Crystal record: Ti2Li (P63/mmc)

This crystal was built from Ti2Ga (P63/mmc) by replacing Ga by Li.

How was it computed?
We optimised the atoms and lattice with plane-wave PBEsol in our DFT code, keeping the symmetry. We then ran LDA (VASP) on the result. For comparison we relaxed it with the machine-learned potential PET-OMat-S and r2SCAN (our DFT code).

Computing times, on virtual CPUs of a shared Intel Xeon (Granite Rapids) server
Method | k-points | One run
PBEsol (our DFT code) | 10×10×8 | 1.7 min on 1 CPU
LDA (VASP) | 10×10×8 | not given
r2SCAN (our DFT code) | 10×10×8 | 1.9 min on 1 CPU
PET-OMat-S | n/a | under 1 s on 1 CPU
One run is the wall time to compute the 6-atom cell from scratch, at fixed geometry with those k-points, plus any analysis of its bands, orbitals and charges, which differs between methods.

The density of states is a broadened average over interpolated bands, and can be 20% or more from the value at the Fermi level itself. The spins were started parallel, and another order may lie lower.

Where are the atoms?
The crystal is hexagonal, P63/mmc (No. 194), with a = 4.405 Å, c = 5.633 Å. Its sites are Ti 2d (2/3, 1/3, 1/4), 2a (0, 0, 0); Li 2c (1/3, 2/3, 1/4).

What does the calculation predict?
Property | Method and value
Formation energy (eV/atom) | PBEsol gives 0.425, PET-OMat-S gives 0.364
Spin moment per atom (μB) | PBEsol gives 0.39, r2SCAN gives 0.96, LDA gives 0.00
Volume per atom (Å³) | PBEsol gives 15.78, PET-OMat-S gives 16.26
Bulk modulus (GPa) | PBEsol gives 74, PET-OMat-S gives 74
Density of states at E_F (states/eV per atom) | PBEsol gives 1.53, r2SCAN gives 0.68, LDA gives 1.90
Shear modulus (GPa) | PBEsol gives 28, PET-OMat-S gives 33
Debye temperature from elasticity (K) | PBEsol gives 369, PET-OMat-S gives 401
Highest phonon at Γ (cm⁻¹) | PBEsol gives 474, PET-OMat-S gives 451

It has no band gap in PBEsol, and the states at the Fermi level are mainly Ti d.

What is known of its stability?
At 0 K, PBEsol finds no imaginary vibration at the zone centre. In PBEsol it is unstable against its elements.